Relaxed structures: HfZrO4

Biaxial strain was applied to HfZrO4 in the (100) plane. Positive strain is tensile. The atoms and the rest of the lattice relaxed, so that the only stress is the imposed one.

HfZrO4 (P-4m2), -1.2% biaxial strain in the (100) plane, relaxed in PBE (Quantum ESPRESSO):
{"group": "Pmm2", "cell": {"a": 3.562, "b": 3.64, "c": 5.199}, "sites": [["Hf", "1d", 0.5, 0.5, 0.4981], ["O", "1b", 0, 0.5, 0.1976], ["O", "1b", 0, 0.5, 0.6965], ["O", "1c", 0.5, 0, 0.3055], ["O", "1c", 0.5, 0, 0.8008], ["Zr", "1a", 0, 0, 0.0015]]}

HfZrO4 (P-4m2), +1.2% biaxial strain in the (100) plane, relaxed in PBE (Quantum ESPRESSO):
{"group": "Pmm2", "cell": {"a": 3.571, "b": 3.648, "c": 5.326}, "sites": [["Hf", "1d", 0.5, 0.5, 0.4975], ["O", "1b", 0, 0.5, 0.1901], ["O", "1b", 0, 0.5, 0.6878], ["O", "1c", 0.5, 0, 0.3132], ["O", "1c", 0.5, 0, 0.8094], ["Zr", "1a", 0, 0, 0.002]]}

HfZrO4 (P-4m2), +2.4% biaxial strain in the (100) plane, relaxed in PBE (Quantum ESPRESSO):
{"group": "Pmm2", "cell": {"a": 3.538, "b": 3.691, "c": 5.389}, "sites": [["Hf", "1d", 0.5, 0.5, 0.4944], ["O", "1b", 0, 0.5, 0.1864], ["O", "1b", 0, 0.5, 0.6837], ["O", "1c", 0.5, 0, 0.3172], ["O", "1c", 0.5, 0, 0.8139], ["Zr", "1a", 0, 0, 0.0045]]}

HfZrO4 (P-4m2), +2.4% biaxial strain in the (100) plane, other dimensions held, relaxed in PBE (Quantum ESPRESSO):
{"group": "Pmm2", "cell": {"a": 3.605, "b": 3.691, "c": 5.389}, "sites": [["Hf", "1d", 0.5, 0.5, 0.4966], ["O", "1b", 0, 0.5, 0.1842], ["O", "1b", 0, 0.5, 0.6809], ["O", "1c", 0.5, 0, 0.3191], ["O", "1c", 0.5, 0, 0.8164], ["Zr", "1a", 0, 0, 0.0027]]}
